Relaxed structures: SrAl3Si

In SrAl3Si, every Al atom was replaced by Zn, Ga or Ge. Each began in the structure of SrAl3Si, and the atoms and the lattice relaxed within its symmetry.

SrAl3Si (I4mm), relaxed in PBEsol+D3(BJ) (VASP):
{"group": "I4mm", "cell": {"a": 4.373, "c": 10.478}, "sites": [["Al", "2a", 0, 0, 0.6194], ["Al", "4b", 0, 0.5, 0.2548], ["Si", "2a", 0, 0, 0.3824], ["Sr", "2a", 0, 0, 0.9997]]}

SrAl3Si (I4mm), relaxed in LAK (VASP):
{"group": "I4mm", "cell": {"a": 4.472, "c": 10.554}, "sites": [["Al", "2a", 0, 0, 0.621], ["Al", "4b", 0, 0.5, 0.2548], ["Si", "2a", 0, 0, 0.3805], ["Sr", "2a", 0, 0, 0]]}

SrAl3Si (I4mm), relaxed in MS-PBEl (VASP):
{"group": "I4mm", "cell": {"a": 4.519, "c": 10.578}, "sites": [["Al", "2a", 0, 0, 0.6211], ["Al", "4b", 0, 0.5, 0.2547], ["Si", "2a", 0, 0, 0.3801], ["Sr", "2a", 0, 0, 0.0005]]}

SrAl3Si (I4mm), relaxed in HISS (our DFT code):
{"group": "I4mm", "cell": {"a": 4.47, "c": 10.56}, "sites": [["Al", "2a", 0, 0, 0.6207], ["Al", "4b", 0, 0.5, 0.2546], ["Si", "2a", 0, 0, 0.3817], ["Sr", "2a", 0, 0, 0.9994]]}

SrAl3Si (I4mm), relaxed in BLYP (SIESTA):
{"group": "I4mm", "cell": {"a": 4.631, "c": 10.745}, "sites": [["Al", "2a", 0, 0, 0.6223], ["Al", "4b", 0, 0.5, 0.2542], ["Si", "2a", 0, 0, 0.3804], ["Sr", "2a", 0, 0, 0.9999]]}

SrZn3Si (I4mm), relaxed in PBEsol (our DFT code):
{"group": "I4mm", "cell": {"a": 4.19, "c": 10.665}, "sites": [["Si", "2a", 0, 0, 0.3852], ["Sr", "2a", 0, 0, 0.0011], ["Zn", "2a", 0, 0, 0.6166], ["Zn", "4b", 0, 0.5, 0.254]]}

SrZn3Si (I4mm), relaxed in PBEsol+D3(BJ) (VASP):
{"group": "I4mm", "cell": {"a": 4.13, "c": 10.536}, "sites": [["Si", "2a", 0, 0, 0.3855], ["Sr", "2a", 0, 0, 0.0013], ["Zn", "2a", 0, 0, 0.6163], ["Zn", "4b", 0, 0.5, 0.254]]}

SrZn3Si (I4mm), relaxed in LAK (VASP):
{"group": "I4mm", "cell": {"a": 4.255, "c": 11.043}, "sites": [["Si", "2a", 0, 0, 0.3858], ["Sr", "2a", 0, 0, 0], ["Zn", "2a", 0, 0, 0.6131], ["Zn", "4b", 0, 0.5, 0.256]]}

SrZn3Si (I4mm), relaxed in MS-PBEl (VASP):
{"group": "I4mm", "cell": {"a": 4.248, "c": 10.824}, "sites": [["Si", "2a", 0, 0, 0.3846], ["Sr", "2a", 0, 0, 0.0009], ["Zn", "2a", 0, 0, 0.6169], ["Zn", "4b", 0, 0.5, 0.2544]]}

SrZn3Si (I4mm), relaxed in HSE06 (our DFT code):
{"group": "I4mm", "cell": {"a": 4.224, "c": 11.123}, "sites": [["Si", "2a", 0, 0, 0.3862], ["Sr", "2a", 0, 0, 0.9991], ["Zn", "2a", 0, 0, 0.6132], ["Zn", "4b", 0, 0.5, 0.2563]]}

SrZn3Si (I4mm), relaxed in HISS (our DFT code):
{"group": "I4mm", "cell": {"a": 4.202, "c": 11.105}, "sites": [["Si", "2a", 0, 0, 0.386], ["Sr", "2a", 0, 0, 0.9991], ["Zn", "2a", 0, 0, 0.6126], ["Zn", "4b", 0, 0.5, 0.2567]]}

SrZn3Si (I4mm), relaxed in BLYP (SIESTA):
{"group": "I4mm", "cell": {"a": 4.33, "c": 11.102}, "sites": [["Si", "2a", 0, 0, 0.3864], ["Sr", "2a", 0, 0, 0.0003], ["Zn", "2a", 0, 0, 0.6184], ["Zn", "4b", 0, 0.5, 0.253]]}

SrGa3Si (I4mm), relaxed in PBEsol (our DFT code) (doubtful: two programs disagree under PBEsol):
{"group": "I4mm", "cell": {"a": 4.519, "c": 9.944}, "sites": [["Ga", "2a", 0, 0, 0.6238], ["Ga", "4b", 0, 0.5, 0.2544], ["Si", "2a", 0, 0, 0.3772], ["Sr", "2a", 0, 0, 0.001]]}

SrGa3Si (I4mm), relaxed in PBEsol+D3(BJ) (VASP):
{"group": "I4mm", "cell": {"a": 4.452, "c": 9.822}, "sites": [["Ga", "2a", 0, 0, 0.6234], ["Ga", "4b", 0, 0.5, 0.2545], ["Si", "2a", 0, 0, 0.3777], ["Sr", "2a", 0, 0, 0.001]]}

SrGa3Si (I4mm), relaxed in LAK (VASP):
{"group": "I4mm", "cell": {"a": 4.585, "c": 10.159}, "sites": [["Ga", "2a", 0, 0, 0.6232], ["Ga", "4b", 0, 0.5, 0.2549], ["Si", "2a", 0, 0, 0.3783], ["Sr", "2a", 0, 0, 0.9997]]}

SrGa3Si (I4mm), relaxed in MS-PBEl (VASP):
{"group": "I4mm", "cell": {"a": 4.576, "c": 10.075}, "sites": [["Ga", "2a", 0, 0, 0.6256], ["Ga", "4b", 0, 0.5, 0.2534], ["Si", "2a", 0, 0, 0.3778], ["Sr", "2a", 0, 0, 0.0008]]}

SrGa3Si (I4mm), relaxed in HSE06 (our DFT code):
{"group": "I4mm", "cell": {"a": 4.558, "c": 10.098}, "sites": [["Ga", "2a", 0, 0, 0.6234], ["Ga", "4b", 0, 0.5, 0.2543], ["Si", "2a", 0, 0, 0.3786], ["Sr", "2a", 0, 0, 0.0003]]}

SrGa3Si (I4mm), relaxed in HISS (our DFT code):
{"group": "I4mm", "cell": {"a": 4.53, "c": 10.052}, "sites": [["Ga", "2a", 0, 0, 0.6235], ["Ga", "4b", 0, 0.5, 0.2542], ["Si", "2a", 0, 0, 0.3789], ["Sr", "2a", 0, 0, 0.0001]]}

SrGa3Si (I4mm), relaxed in BLYP (SIESTA):
{"group": "I4mm", "cell": {"a": 4.738, "c": 10.382}, "sites": [["Ga", "2a", 0, 0, 0.6241], ["Ga", "4b", 0, 0.5, 0.254], ["Si", "2a", 0, 0, 0.3778], ["Sr", "2a", 0, 0, 0.0011]]}

SrGe3Si (I4mm), relaxed in PBEsol (our DFT code) (doubtful: two programs disagree under PBEsol):
{"group": "I4mm", "cell": {"a": 4.806, "c": 9.24}, "sites": [["Ge", "2a", 0, 0, 0.6351], ["Ge", "4b", 0, 0.5, 0.2561], ["Si", "2a", 0, 0, 0.359], ["Sr", "2a", 0, 0, 0.0046]]}

SrGe3Si (I4mm), relaxed in PBEsol+D3(BJ) (VASP):
{"group": "I4mm", "cell": {"a": 4.77, "c": 8.977}, "sites": [["Ge", "2a", 0, 0, 0.636], ["Ge", "4b", 0, 0.5, 0.256], ["Si", "2a", 0, 0, 0.3588], ["Sr", "2a", 0, 0, 0.0041]]}

SrGe3Si (I4mm), relaxed in LAK (VASP):
{"group": "I4mm", "cell": {"a": 4.918, "c": 9.223}, "sites": [["Ge", "2a", 0, 0, 0.6359], ["Ge", "4b", 0, 0.5, 0.2563], ["Si", "2a", 0, 0, 0.3583], ["Sr", "2a", 0, 0, 0.0043]]}

SrGe3Si (I4mm), relaxed in MS-PBEl (VASP):
{"group": "I4mm", "cell": {"a": 4.815, "c": 9.573}, "sites": [["Ge", "2a", 0, 0, 0.6348], ["Ge", "4b", 0, 0.5, 0.2562], ["Si", "2a", 0, 0, 0.3592], ["Sr", "2a", 0, 0, 0.0047]]}

SrGe3Si (I4mm), relaxed in HSE06 (our DFT code):
{"group": "I4mm", "cell": {"a": 4.876, "c": 9.064}, "sites": [["Ge", "2a", 0, 0, 0.6374], ["Ge", "4b", 0, 0.5, 0.2564], ["Si", "2a", 0, 0, 0.3568], ["Sr", "2a", 0, 0, 0.004]]}

SrGe3Si (I4mm), relaxed in HISS (our DFT code):
{"group": "I4mm", "cell": {"a": 4.853, "c": 9.004}, "sites": [["Ge", "2a", 0, 0, 0.6377], ["Ge", "4b", 0, 0.5, 0.2561], ["Si", "2a", 0, 0, 0.3571], ["Sr", "2a", 0, 0, 0.0039]]}

SrGe3Si (I4mm), relaxed in BLYP (SIESTA):
{"group": "I4mm", "cell": {"a": 5.015, "c": 9.804}, "sites": [["Ge", "2a", 0, 0, 0.6329], ["Ge", "4b", 0, 0.5, 0.2563], ["Si", "2a", 0, 0, 0.3604], ["Sr", "2a", 0, 0, 0.005]]}

SrGa3Si (I4mm), held on the lattice of SrAl3Si, relaxed in r2SCAN (our DFT code):
{"group": "I4mm", "cell": {"a": 4.485, "c": 10.56}, "sites": [["Ga", "2a", 0, 0, 0.6233], ["Ga", "4b", 0, 0.5, 0.2539], ["Si", "2a", 0, 0, 0.3796], ["Sr", "2a", 0, 0, 0.0002]]}

SrGa3Si (I4mm), held on the lattice of SrAl3Si, relaxed in PBEsol (our DFT code):
{"group": "I4mm", "cell": {"a": 4.448, "c": 10.534}, "sites": [["Ga", "2a", 0, 0, 0.6223], ["Ga", "4b", 0, 0.5, 0.2542], ["Si", "2a", 0, 0, 0.3801], ["Sr", "2a", 0, 0, 0.0003]]}

SrGa3Si (I4mm), held on the lattice of SrAl3Si, relaxed in PBEsol+D3(BJ) (VASP):
{"group": "I4mm", "cell": {"a": 4.372, "c": 10.481}, "sites": [["Ga", "2a", 0, 0, 0.6214], ["Ga", "4b", 0, 0.5, 0.254], ["Si", "2a", 0, 0, 0.3811], ["Sr", "2a", 0, 0, 0.0005]]}

SrGa3Si (I4mm), held on the lattice of SrAl3Si, relaxed in LAK (VASP):
{"group": "I4mm", "cell": {"a": 4.472, "c": 10.556}, "sites": [["Ga", "2a", 0, 0, 0.6215], ["Ga", "4b", 0, 0.5, 0.2548], ["Si", "2a", 0, 0, 0.3804], ["Sr", "2a", 0, 0, 0.9994]]}

SrGa3Si (I4mm), held on the lattice of SrAl3Si, relaxed in MS-PBEl (VASP):
{"group": "I4mm", "cell": {"a": 4.519, "c": 10.577}, "sites": [["Ga", "2a", 0, 0, 0.6251], ["Ga", "4b", 0, 0.5, 0.2533], ["Si", "2a", 0, 0, 0.3797], ["Sr", "2a", 0, 0, 0.9995]]}

SrGa3Si (I4mm), held on the lattice of SrAl3Si, relaxed in HSE06 (our DFT code):
{"group": "I4mm", "cell": {"a": 4.487, "c": 10.565}, "sites": [["Ga", "2a", 0, 0, 0.6224], ["Ga", "4b", 0, 0.5, 0.2543], ["Si", "2a", 0, 0, 0.3803], ["Sr", "2a", 0, 0, 0.9998]]}

SrGa3Si (I4mm), held on the lattice of SrAl3Si, relaxed in HISS (our DFT code):
{"group": "I4mm", "cell": {"a": 4.469, "c": 10.562}, "sites": [["Ga", "2a", 0, 0, 0.6228], ["Ga", "4b", 0, 0.5, 0.2541], ["Si", "2a", 0, 0, 0.3804], ["Sr", "2a", 0, 0, 0.9996]]}

SrGa3Si (I4mm), held on the lattice of SrAl3Si, relaxed in BLYP (SIESTA):
{"group": "I4mm", "cell": {"a": 4.631, "c": 10.745}, "sites": [["Ga", "2a", 0, 0, 0.6226], ["Ga", "4b", 0, 0.5, 0.2538], ["Si", "2a", 0, 0, 0.3801], ["Sr", "2a", 0, 0, 0.0008]]}
